Relaxed structures: Cd2As3I

Films of Cd2As3I with (001) faces were cut to different thicknesses. Each has the bulk's composition, and bare surfaces. The in-plane lattice was held at the bulk's, and all atoms relaxed.

Cd2As3I (C2/c), relaxed in PBEsol:
{"group": "C2/c", "cell": {"a": 8.408, "b": 9.568, "c": 7.957, "beta": 100.87}, "sites": [["As", "4e", 0, 0.2892, 0.75], ["As", "8f", 0.1261, 0.4524, 0.9721], ["Cd", "8f", 0.2439, 0.3542, 0.2934], ["I", "4e", 0, 0.126, 0.25]]}

The (001) surface of Cd2As3I (C2/c), 7.8 Å film, relaxed in PBEsol:
12
Lattice="6.3684 -0.001 0 -0.8174 6.3157 0 0 0 20.3775" pbc="T T F"
As 2.466 2.508 6.963
Cd 4.787 3.072 7.924
I 5.2 0.054 7.988
As 0.871 3.906 8.134
Cd 1.83 0.282 8.297
As 1.428 2.419 10.003
As 3.687 3.399 10.375
Cd 3.285 5.536 12.081
As 4.243 1.912 12.244
I -0.086 5.764 12.389
Cd 0.327 2.746 12.453
As 2.648 3.31 13.414

The (001) surface of Cd2As3I (C2/c), 11.7 Å film, relaxed in PBEsol:
18
Lattice="6.3684 -0.001 0 -0.8174 6.3157 0 0 0 24.2833" pbc="T T F"
As 2.219 2.591 6.696
Cd 4.547 3.217 7.821
Cd 2.029 0.322 8.143
As 0.74 3.958 8.062
I 5.093 0.202 8.374
As 1.485 2.505 9.905
As 3.603 3.503 10.421
Cd 3.025 5.665 11.816
As 4.252 1.919 12.142
I 0.07 5.595 12.142
Cd 0.38 2.656 12.467
As 2.598 2.36 13.863
As 3.315 4.587 14.378
I 6.062 1.305 15.909
Cd 5.55 4.328 16.14
As 1.779 5.14 16.221
Cd 3.002 1.46 16.462
As 3.325 3.849 17.587

The (001) surface of Cd2As3I (C2/c), 15.6 Å film, relaxed in PBEsol:
24
Lattice="6.3684 -0.001 0 -0.8174 6.3157 0 0 0 28.1891" pbc="T T F"
As 2.334 2.506 6.767
Cd 4.648 3.158 7.861
As 0.824 3.883 8.086
Cd 2.081 0.237 8.193
I 5.164 0.111 8.266
As 1.534 2.413 9.925
As 3.684 3.418 10.421
Cd 3.149 5.607 11.768
I 0.177 5.599 12.068
As 4.323 1.859 12.175
Cd 0.44 2.682 12.462
As 2.646 2.362 13.885
As 3.46 4.584 14.304
Cd 5.665 4.263 15.727
As 1.782 5.086 16.014
I 5.928 1.346 16.121
Cd 2.956 1.338 16.421
As 2.421 3.527 17.768
As 4.571 4.532 18.264
I 1.758 0.519 19.923
Cd 4.842 0.392 19.996
As 5.282 3.062 20.104
Cd 1.457 3.788 20.328
As 3.771 4.44 21.422
